Relaxed structures: Sb2CrS6

Sheets with different numbers of layers were taken from layered Sb2CrS6, stacked as in the bulk. Each sheet stands free in vacuum, and its atoms and in-plane lattice relaxed.

Sb2CrS6 (C2/m), spin-polarized, relaxed in rVV10:
{"group": "C2/m", "cell": {"a": 15.577, "b": 3.667, "c": 7.219, "beta": 101.32}, "sites": [["Cr", "2a", 0, 0, 0], ["S", "4i", 0.0054, 0.5, 0.7772], ["S", "4i", 0.1573, 0, 0.0667], ["S", "4i", 0.1635, 0, 0.5937], ["Sb", "4i", 0.161, 0.5, 0.3267]]}

A sheet of Sb2CrS6 (C2/m), 1 layer, spin-polarized, relaxed in r2SCAN+rVV10:
9
Lattice="3.601 -0.0002 0 -1.8 9.2976 0 0 0 16.0863" pbc="T T F"
S 1.801 5.147 6.534
S 0 1.93 6.619
S 0 8.385 6.686
Cr 0 0 8.043
Sb 0 6.291 8.012
Sb 1.801 3.007 8.074
S 1.801 0.913 9.4
S 1.801 7.367 9.467
S 0 4.151 9.553

A sheet of Sb2CrS6 (C2/m), 1 layer, spin-polarized, relaxed in rVV10:
9
Lattice="3.664 -0.0002 0 -1.8316 9.4976 0 0 0 16.0863" pbc="T T F"
S 1.832 5.235 6.507
S 0 1.915 6.613
S 0 8.601 6.688
Cr 0 0 8.043
Sb 0 6.427 8.017
Sb 1.832 3.07 8.069
S 1.832 0.897 9.398
S 1.832 7.582 9.473
S 0 4.262 9.58

A sheet of Sb2CrS6 (C2/m), 2 layers, spin-polarized, relaxed in r2SCAN+rVV10:
18
Lattice="3.5957 -0.0011 0 -1.7998 9.3155 0 0 0 21.878" pbc="T T F"
S 1.795 5.179 6.487
S 0 1.944 6.578
S -0.003 8.421 6.653
Cr -0.001 0.016 8.012
Sb 1.798 3.027 8.035
Sb -0.003 6.317 7.967
S 1.797 0.934 9.37
S 1.795 7.393 9.428
S 0 4.188 9.511
S -0.004 0.036 12.367
S 1.794 3.289 12.508
S -0.003 6.146 12.45
Sb 1.794 1.196 13.843
Cr -0.004 4.208 13.866
Sb 1.794 7.221 13.911
S 1.794 5.118 15.225
S -0.004 2.279 15.3
S -0.003 8.36 15.39

A sheet of Sb2CrS6 (C2/m), 2 layers, spin-polarized, relaxed in rVV10:
18
Lattice="3.6634 -0.0005 0 -1.832 9.5113 0 0 0 21.878" pbc="T T F"
S 1.831 5.261 6.485
S 0.001 1.923 6.605
S 0 8.63 6.69
Cr 0 0.01 8.049
Sb 0 6.442 7.999
Sb 1.832 3.087 8.058
S 1.832 0.917 9.401
S 1.832 7.59 9.468
S 0.001 4.281 9.568
S -0.005 0.032 12.31
S -0.004 6.234 12.41
S 1.827 3.395 12.477
Sb 1.827 1.225 13.82
Cr -0.004 4.303 13.829
Sb 1.828 7.382 13.879
S 1.828 5.194 15.188
S -0.004 2.39 15.273
S -0.004 8.563 15.393
